Relaxed structures: TaNb6In

In TaNb6In, one In atom in 4 was replaced by Ge or Ag. All runs used one cell of 32 atoms, in which the atoms and the lattice relaxed.

TaNb6In (Pm-3), relaxed in PBEsol:
{"group": "Pm-3", "cell": {"a": 5.243}, "sites": [["In", "1b", 0.5, 0.5, 0.5], ["Nb", "6g", 0, 0.2431, 0.5], ["Ta", "1a", 0, 0, 0]]}

TaNb6In (Pm-3), relaxed in r2SCAN+SOC:
{"group": "Pm-3", "cell": {"a": 5.288}, "sites": [["In", "1b", 0.5, 0.5, 0.5], ["Nb", "6g", 0, 0.243, 0.5], ["Ta", "1a", 0, 0, 0]]}

TaNb6In (Pm-3), relaxed in HSE06:
{"group": "Pm-3", "cell": {"a": 5.274}, "sites": [["In", "1b", 0.5, 0.5, 0.5], ["Nb", "6g", 0, 0.2424, 0.5], ["Ta", "1a", 0, 0, 0]]}

Ge substituting for In in TaNb6In (Pm-3), 1 in 4, relaxed in r2SCAN:
{"group": "Im-3", "cell": {"a": 10.541}, "sites": [["Ge", "2a", 0, 0, 0], ["In", "6b", 0, 0, 0.5], ["Nb", "24g", 0, 0.2446, 0.1274], ["Nb", "24g", 0, 0.2502, 0.3712], ["Ta", "8c", 0.25, 0.25, 0.25]]}

Ge substituting for In in TaNb6In (Pm-3), 1 in 4, relaxed in PBEsol:
{"group": "Im-3", "cell": {"a": 10.451}, "sites": [["Ge", "2a", 0, 0, 0], ["In", "6b", 0, 0, 0.5], ["Nb", "24g", 0, 0.2446, 0.1272], ["Nb", "24g", 0, 0.2503, 0.3712], ["Ta", "8c", 0.25, 0.25, 0.25]]}

Ge substituting for In in TaNb6In (Pm-3), 1 in 4, relaxed in HSE06:
{"group": "Im-3", "cell": {"a": 10.51}, "sites": [["Ge", "2a", 0, 0, 0], ["In", "6b", 0, 0, 0.5], ["Nb", "24g", 0, 0.2445, 0.1278], ["Nb", "24g", 0, 0.2501, 0.3711], ["Ta", "8c", 0.25, 0.25, 0.25]]}

Ag substituting for In in TaNb6In (Pm-3), 1 in 4, relaxed in r2SCAN:
{"group": "Im-3", "cell": {"a": 10.561}, "sites": [["Ag", "2a", 0, 0, 0], ["In", "6b", 0, 0, 0.5], ["Nb", "24g", 0, 0.2479, 0.1265], ["Nb", "24g", 0, 0.2498, 0.3707], ["Ta", "8c", 0.25, 0.25, 0.25]]}

Ag substituting for In in TaNb6In (Pm-3), 1 in 4, relaxed in PBEsol:
{"group": "Im-3", "cell": {"a": 10.469}, "sites": [["Ag", "2a", 0, 0, 0], ["In", "6b", 0, 0, 0.5], ["Nb", "24g", 0, 0.2477, 0.1267], ["Nb", "24g", 0, 0.2498, 0.371], ["Ta", "8c", 0.25, 0.25, 0.25]]}

Ag substituting for In in TaNb6In (Pm-3), 1 in 4, relaxed in r2SCAN+SOC:
{"group": "Im-3", "cell": {"a": 10.559}, "sites": [["Ag", "2a", 0, 0, 0], ["In", "6b", 0, 0, 0.5], ["Nb", "24g", 0, 0.2478, 0.1265], ["Nb", "24g", 0, 0.2498, 0.3707], ["Ta", "8c", 0.25, 0.25, 0.25]]}

Ag substituting for In in TaNb6In (Pm-3), 1 in 4, relaxed in HSE06:
{"group": "Im-3", "cell": {"a": 10.532}, "sites": [["Ag", "2a", 0, 0, 0], ["In", "6b", 0, 0, 0.5], ["Nb", "24g", 0, 0.2482, 0.1266], ["Nb", "24g", 0, 0.2498, 0.3702], ["Ta", "8c", 0.25, 0.25, 0.25]]}
